Relaxed structures: Zn4TaNbO9

In Zn4TaNbO9, every Zn atom was replaced by Ca, Ba or Pb. Each began in the structure of Zn4TaNbO9, and the atoms and the lattice relaxed within its symmetry.

Ca4TaNbO9 (P3c1), relaxed in PBEsol (VASP):
{"group": "P3c1", "cell": {"a": 5.609, "c": 14.66}, "sites": [["Ca", "2b", "1/3", "2/3", 0.0244], ["Ca", "2b", "1/3", "2/3", 0.3052], ["Ca", "2c", "2/3", "1/3", 0.1952], ["Ca", "2c", "2/3", "1/3", 0.474], ["Nb", "2a", 0, 0, 0.1452], ["O", "6d", 0.0419, 0.3254, 0.9118], ["O", "6d", 0.2629, 0.0007, 0.2503], ["O", "6d", 0.3245, 0.0418, 0.5889], ["Ta", "2a", 0, 0, 0.353]]}

Ba4TaNbO9 (P3c1), relaxed in PBEsol (VASP):
{"group": "P3c1", "cell": {"a": 6.148, "c": 15.45}, "sites": [["Ba", "2b", "1/3", "2/3", 0.0316], ["Ba", "2b", "1/3", "2/3", 0.2936], ["Ba", "2c", "2/3", "1/3", 0.2051], ["Ba", "2c", "2/3", "1/3", 0.4657], ["Nb", "2a", 0, 0, 0.1499], ["O", "6d", 0.0471, 0.3015, 0.9055], ["O", "6d", 0.2386, 0.0026, 0.2508], ["O", "6d", 0.2991, 0.0447, 0.5954], ["Ta", "2a", 0, 0, 0.3491]]}

Pb4TaNbO9 (P3c1), relaxed in PBEsol (VASP):
{"group": "P3c1", "cell": {"a": 5.93, "c": 15.807}, "sites": [["Nb", "2a", 0, 0, 0.1531], ["O", "6d", 0, 0.2906, 0.9002], ["O", "6d", 0.0084, 0.2925, 0.601], ["O", "6d", 0.2513, 0.0056, 0.251], ["Pb", "2b", "1/3", "2/3", 0.0335], ["Pb", "2b", "1/3", "2/3", 0.3023], ["Pb", "2c", "2/3", "1/3", 0.1953], ["Pb", "2c", "2/3", "1/3", 0.4633], ["Ta", "2a", 0, 0, 0.3459]]}
